Relaxed structures: KNaCu2S2

The Na and K atoms of KNaCu2S2 were arranged in different patterns on the sites that they share. All patterns used one cell of 24 atoms with 8 of these sites, and the atoms and the lattice relaxed.

KNaCu2S2 (Cm), relaxed in r2SCAN (VASP):
{"group": "Cm", "cell": {"a": 7.876, "b": 17.785, "c": 3.912, "beta": 119.78}, "sites": [["Cu", "2a", 0.4506, 0, 0.3257], ["Cu", "2a", 0.458, 0.5, 0.3327], ["Cu", "4b", 0.3005, 0.2501, 0.6755], ["K", "4b", 0.1215, 0.3744, 0.9965], ["Na", "4b", 0.1151, 0.1232, 0.9902], ["S", "2a", 0.2843, 0, 0.6594], ["S", "2a", 0.2907, 0.5, 0.6656], ["S", "4b", 0.4712, 0.2586, 0.3462]]}

KNaCu2S2 (started in Cm), relaxed in PBEsol (Quantum ESPRESSO) (doubtful: it relaxed to a cell whose proportions differ from the given one's by over 8%):
{"group": "Imm2", "cell": {"a": 3.879, "b": 17.739, "c": 6.759}, "sites": [["Cu", "2a", 0, 0, 0.6656], ["Cu", "2b", 0, 0.5, 0.6723], ["Cu", "4d", 0, 0.2495, 0.3282], ["K", "4d", 0, 0.1252, 0.0016], ["Na", "4d", 0, 0.3757, 0.0065], ["S", "2a", 0, 0, 0.3383], ["S", "2b", 0, 0.5, 0.3332], ["S", "4d", 0, 0.2442, 0.6591]]}

KNaCu2S2 (Pnnm), relaxed in PBEsol (Quantum ESPRESSO) (doubtful: it relaxed to a cell whose proportions differ from the given one's by over 8%):
{"group": "Pnnm", "cell": {"a": 6.777, "b": 8.881, "c": 3.864}, "sites": [["Cu", "4g", 0.1752, 0.2498, 0.5], ["K", "2c", 0, 0.5, 0], ["Na", "2a", 0, 0, 0], ["S", "4g", 0.1547, 0.7634, 0.5]]}

KNaCu2S2 (Cm), Cm order with 64% unlike pairs, relaxed in r2SCAN (VASP):
{"group": "Cm", "cell": {"a": 7.876, "b": 17.785, "c": 3.912, "beta": 119.78}, "sites": [["Cu", "2a", 0.0421, 0, 0.6671], ["Cu", "2a", 0.0497, 0.5, 0.6746], ["Cu", "4b", 0.1997, 0.2499, 0.3242], ["K", "4b", 0.3785, 0.1256, 0.0032], ["Na", "4b", 0.3845, 0.3767, 0.0107], ["S", "2a", 0.2093, 0, 0.3342], ["S", "2a", 0.2158, 0.5, 0.3408], ["S", "4b", 0.0289, 0.2414, 0.6535]]}

KNaCu2S2 (started in Cm), Cm order with 64% unlike pairs, relaxed in PBEsol (Quantum ESPRESSO) (doubtful: it relaxed to a cell whose proportions differ from the given one's by over 8%):
{"group": "Imm2", "cell": {"a": 3.88, "b": 17.742, "c": 6.76}, "sites": [["Cu", "2a", 0, 0, 0.3344], ["Cu", "2b", 0, 0.5, 0.3277], ["Cu", "4d", 0, 0.2495, 0.6718], ["K", "4d", 0, 0.1252, 0.9983], ["Na", "4d", 0, 0.3757, 0.9936], ["S", "2a", 0, 0, 0.6617], ["S", "2b", 0, 0.5, 0.6667], ["S", "4d", 0, 0.2442, 0.3409]]}

KNaCu2S2 (Pmma), Cm order with 57% unlike pairs, relaxed in PBEsol (Quantum ESPRESSO) (doubtful: it relaxed to a cell whose proportions differ from the given one's by over 8%):
{"group": "Pmma", "cell": {"a": 8.854, "b": 3.894, "c": 6.744}, "sites": [["Cu", "2e", 0.25, 0, 0.6693], ["Cu", "2f", 0.25, 0.5, 0.1626], ["K", "2d", 0, 0.5, 0.5], ["Na", "2a", 0, 0, 0], ["S", "2e", 0.25, 0, 0.3291], ["S", "2f", 0.25, 0.5, 0.8347]]}
